Relaxed structures: Co2PdSi2

In Co2PdSi2, every Co atom was replaced by Ni, Ru or Ir. Each began in the structure of Co2PdSi2, and the atoms and the lattice relaxed within its symmetry.

Co2PdSi2 (P4/mbm), relaxed in LDA (VASP):
{"group": "P4/mbm", "cell": {"a": 6.564, "c": 2.612}, "sites": [["Co", "4g", 0.1418, 0.6418, 0], ["Pd", "2b", 0, 0, 0.5], ["Si", "4h", 0.1514, 0.3486, 0.5]]}

Co2PdSi2 (P4/mbm), relaxed in GAM (VASP):
{"group": "P4/mbm", "cell": {"a": 6.563, "c": 2.635}, "sites": [["Co", "4g", 0.1471, 0.6471, 0], ["Pd", "2b", 0, 0, 0.5], ["Si", "4h", 0.1456, 0.3544, 0.5]]}

Co2PdSi2 (P4/mbm), relaxed in HSE06 (our DFT code):
{"group": "P4/mbm", "cell": {"a": 6.586, "c": 2.621}, "sites": [["Co", "4g", 0.1406, 0.6406, 0], ["Pd", "2b", 0, 0, 0.5], ["Si", "4h", 0.1511, 0.3489, 0.5]]}

Ni2PdSi2 (P4/mbm), relaxed in LDA (VASP):
{"group": "P4/mbm", "cell": {"a": 6.482, "c": 2.762}, "sites": [["Ni", "4g", 0.1397, 0.6397, 0], ["Pd", "2b", 0, 0, 0.5], ["Si", "4h", 0.1509, 0.3491, 0.5]]}

Ni2PdSi2 (P4/mbm), relaxed in GAM (VASP):
{"group": "P4/mbm", "cell": {"a": 6.514, "c": 2.734}, "sites": [["Ni", "4g", 0.1471, 0.6471, 0], ["Pd", "2b", 0, 0, 0.5], ["Si", "4h", 0.1448, 0.3552, 0.5]]}

Ni2PdSi2 (P4/mbm), relaxed in r2SCAN+rVV10 (our DFT code):
{"group": "P4/mbm", "cell": {"a": 6.527, "c": 2.77}, "sites": [["Ni", "4g", 0.1404, 0.6404, 0], ["Pd", "2b", 0, 0, 0.5], ["Si", "4h", 0.1497, 0.3503, 0.5]]}

Ni2PdSi2 (P4/mbm), relaxed in HSE06 (our DFT code):
{"group": "P4/mbm", "cell": {"a": 6.485, "c": 2.817}, "sites": [["Ni", "4g", 0.1411, 0.6411, 0], ["Pd", "2b", 0, 0, 0.5], ["Si", "4h", 0.1481, 0.3519, 0.5]]}

Ru2PdSi2 (P4/mbm), relaxed in LDA (VASP):
{"group": "P4/mbm", "cell": {"a": 6.802, "c": 2.813}, "sites": [["Pd", "2b", 0, 0, 0.5], ["Ru", "4g", 0.1498, 0.6498, 0], ["Si", "4h", 0.147, 0.353, 0.5]]}

Ru2PdSi2 (P4/mbm), relaxed in GAM (VASP):
{"group": "P4/mbm", "cell": {"a": 6.762, "c": 2.849}, "sites": [["Pd", "2b", 0, 0, 0.5], ["Ru", "4g", 0.1534, 0.6534, 0], ["Si", "4h", 0.1408, 0.3592, 0.5]]}

Ru2PdSi2 (P4/mbm), relaxed in r2SCAN+rVV10 (our DFT code):
{"group": "P4/mbm", "cell": {"a": 6.826, "c": 2.831}, "sites": [["Pd", "2b", 0, 0, 0.5], ["Ru", "4g", 0.1501, 0.6501, 0], ["Si", "4h", 0.1456, 0.3544, 0.5]]}

Ru2PdSi2 (P4/mbm), relaxed in HSE06 (our DFT code):
{"group": "P4/mbm", "cell": {"a": 6.792, "c": 2.848}, "sites": [["Pd", "2b", 0, 0, 0.5], ["Ru", "4g", 0.1494, 0.6494, 0], ["Si", "4h", 0.1454, 0.3546, 0.5]]}

Ir2PdSi2 (P4/mbm), relaxed in LDA (VASP):
{"group": "P4/mbm", "cell": {"a": 6.974, "c": 2.766}, "sites": [["Ir", "4g", 0.1439, 0.6439, 0], ["Pd", "2b", 0, 0, 0.5], ["Si", "4h", 0.153, 0.347, 0.5]]}

Ir2PdSi2 (P4/mbm), relaxed in GAM (VASP):
{"group": "P4/mbm", "cell": {"a": 6.941, "c": 2.786}, "sites": [["Ir", "4g", 0.1467, 0.6467, 0], ["Pd", "2b", 0, 0, 0.5], ["Si", "4h", 0.1485, 0.3515, 0.5]]}

Ir2PdSi2 (P4/mbm), relaxed in r2SCAN+rVV10 (our DFT code):
{"group": "P4/mbm", "cell": {"a": 7.0, "c": 2.77}, "sites": [["Ir", "4g", 0.1439, 0.6439, 0], ["Pd", "2b", 0, 0, 0.5], ["Si", "4h", 0.1523, 0.3477, 0.5]]}

Ir2PdSi2 (P4/mbm), relaxed in HSE06 (our DFT code):
{"group": "P4/mbm", "cell": {"a": 6.992, "c": 2.773}, "sites": [["Ir", "4g", 0.1433, 0.6433, 0], ["Pd", "2b", 0, 0, 0.5], ["Si", "4h", 0.1526, 0.3474, 0.5]]}

Ir2PdSi2 (P4/mbm), held on the lattice of Co2PdSi2, relaxed in LDA (VASP):
{"group": "P4/mbm", "cell": {"a": 6.563, "c": 2.612}, "sites": [["Ir", "4g", 0.1467, 0.6467, 0], ["Pd", "2b", 0, 0, 0.5], ["Si", "4h", 0.151, 0.349, 0.5]]}

Ir2PdSi2 (P4/mbm), held on the lattice of Co2PdSi2, relaxed in GAM (VASP):
{"group": "P4/mbm", "cell": {"a": 6.563, "c": 2.635}, "sites": [["Ir", "4g", 0.1486, 0.6486, 0], ["Pd", "2b", 0, 0, 0.5], ["Si", "4h", 0.1479, 0.3521, 0.5]]}

Ir2PdSi2 (P4/mbm), held on the lattice of Co2PdSi2, relaxed in r2SCAN+rVV10 (our DFT code):
{"group": "P4/mbm", "cell": {"a": 6.61, "c": 2.618}, "sites": [["Ir", "4g", 0.1465, 0.6465, 0], ["Pd", "2b", 0, 0, 0.5], ["Si", "4h", 0.1508, 0.3492, 0.5]]}

Ir2PdSi2 (P4/mbm), held on the lattice of Co2PdSi2, relaxed in HSE06 (our DFT code):
{"group": "P4/mbm", "cell": {"a": 6.585, "c": 2.621}, "sites": [["Ir", "4g", 0.1462, 0.6462, 0], ["Pd", "2b", 0, 0, 0.5], ["Si", "4h", 0.1511, 0.3489, 0.5]]}
